YPd2Al3 (P6/mmm)

The starting structure is a calculated one, made by putting other elements into a structure from the Materials Project or the Crystallography Open Database and relaxing it with the learned potential PET-OMat.

How was it computed?
Our DFT code relaxed the cell in r2SCAN, with our DFT code's soft PAW datasets, plane waves to 500 eV, Gaussian smearing of 0.1 eV. That geometry also served for RPA@r2SCAN (VASP). A copy was also relaxed with the hybrid HSE06 (our DFT code) and PBEsol (our DFT code).

Computing times, on virtual CPUs of a shared AMD EPYC server
Method | k-points | One run
r2SCAN (our DFT code) | 8×8×9 | 25 s on 1 CPU
r2SCAN (VASP) | 8×8×9 | not given
PBEsol (our DFT code) | 8×8×9 | 15 s on 1 CPU
MN12-L (VASP) | 8×8×9 | not given
r2SCAN+D3(BJ) (our DFT code) | 8×8×9 | 18 s on 1 CPU
HSE06 (our DFT code) | 7×7×7 | 31 s on 4 CPUs
RPA@r2SCAN (VASP) | n/a | not given
One run is the wall time to compute the 6-atom cell from scratch, at fixed geometry with those k-points, plus any analysis of its bands, orbitals and charges, which differs between methods. The RPA's time for a cell covers about twenty starts of its program, on the primitive cell and several k-meshes, which count as one run.

The RPA's numerical error is about 5 meV per atom in a crystal with a clear gap and 15 in one without, or at times three times that, so it doesn't resolve smaller differences. HSE06 tends to make a metal's bands too wide and its moments too large, so a GGA is often nearer to measurement. The density of states is a broadened average over interpolated bands, and can be 20% or more from the value at the Fermi level itself.

Where are the atoms?
The crystal is hexagonal (P6/mmm). Its primitive cell in POSCAR format:
YPd2Al3
1.0
5.3612 0 0
-2.6806 4.643 0
0 0 4.2045
Al Y Pd
3 1 2
Direct
0.5 0 0.5
0.5 0.5 0.5
0 0.5 0.5
0 0 0
0.3333 0.6667 0
0.6667 0.3333 0

What does the calculation predict?
Property | Method and value
Formation energy (eV/atom) | r2SCAN gives −0.914, HSE06 gives −1.004, PBEsol gives −0.874, RPA@r2SCAN gives −0.896
Volume per atom (Å³) | r2SCAN gives 17.44, HSE06 gives 17.48, PBEsol gives 17.19
Bulk modulus (GPa) | PBEsol gives 124
Density of states at E_F (states/eV per atom) | r2SCAN gives 0.40, HSE06 gives 0.37, PBEsol gives 0.42
Shear modulus (GPa) | PBEsol gives 70
Debye temperature from elasticity (K) | PBEsol gives 433
Highest phonon at Γ (cm⁻¹) | HSE06 gives 444, PBEsol gives 462

It has no band gap in r2SCAN. It has none in HSE06 either.

What is known of its stability?
At 0 K, PBEsol finds no imaginary vibration at the zone centre.